NbTe2Se (Pm)

NbTe2Se was modelled from NbS3 (P-1) by replacing S by Te, then replacing 33.3% of the Te by Se in an ordered pattern.

VASP relaxed the cell in r2SCAN+D3(BJ), with PBE PAW potentials (Se, Nb_sv, Te), a 450 eV cutoff, Gaussian smearing of 0.1 eV. That geometry also served for the hybrid HSE06+D3(BJ) (VASP). A copy was also relaxed with rev-vdW-DF2 (VASP).

Computing times, on virtual CPUs of a shared Intel Xeon server
Method | k-points | One run
r2SCAN+D3(BJ) (VASP) | 6×10×4 | not given
r2SCAN+D3(BJ) (GPAW) | 6×10×4 | 2.4 min on 8 CPUs
rev-vdW-DF2 (VASP) | 6×10×4 | not given
TM (VASP) | 6×10×4 | not given
HSE06+D3(BJ) (VASP) | 6×10×4 | not given
One run is the wall time to compute the 8-atom cell from scratch, at fixed geometry with those k-points, plus any analysis of its bands, orbitals and charges, which differs between methods. HSE06+D3(BJ) (VASP) takes its exact exchange from every second k-point along each axis.

A machine-learned potential finds that this structure, once disturbed, distorts and gains at least 7 meV per atom. HSE06+D3(BJ) tends to make a metal's bands too wide and its moments too large, so a GGA is often nearer to measurement. The density of states is a broadened average over interpolated bands, and can be 20% or more from the value at the Fermi level itself.

{"space_group": "Pm (No. 6)", "abc_angstrom": [5.924, 3.568, 9.834], "angles": [90, 99.9, 90], "sites": [["Te", "1a", 0.0414, 0, 0.8261], ["Te", "1b", 0.953, 0.5, 0.1686], ["Se", "1b", 0.2921, 0.5, 0.5345], ["Te", "1a", 0.7532, 0, 0.4479], ["Se", "1b", 0.4222, 0.5, 0.1761], ["Te", "1a", 0.5486, 0, 0.8437], ["Nb", "1a", 0.2559, 0, 0.3336], ["Nb", "1b", 0.7337, 0.5, 0.6695]]}

Property | Method and value
Formation energy (eV/atom) | r2SCAN+D3(BJ) gives −0.486, rev-vdW-DF2 gives −0.417
Volume per atom (Å³) | r2SCAN+D3(BJ) gives 25.60, rev-vdW-DF2 gives 25.55
Density of states within 0.4 eV of E_F (states/eV per atom) | r2SCAN+D3(BJ) gives 0.46, HSE06+D3(BJ) gives 0.31, rev-vdW-DF2 gives 0.49

It has no band gap in r2SCAN+D3(BJ), and the states at the Fermi level are mainly Nb d and Te p. It has none in HSE06+D3(BJ) either.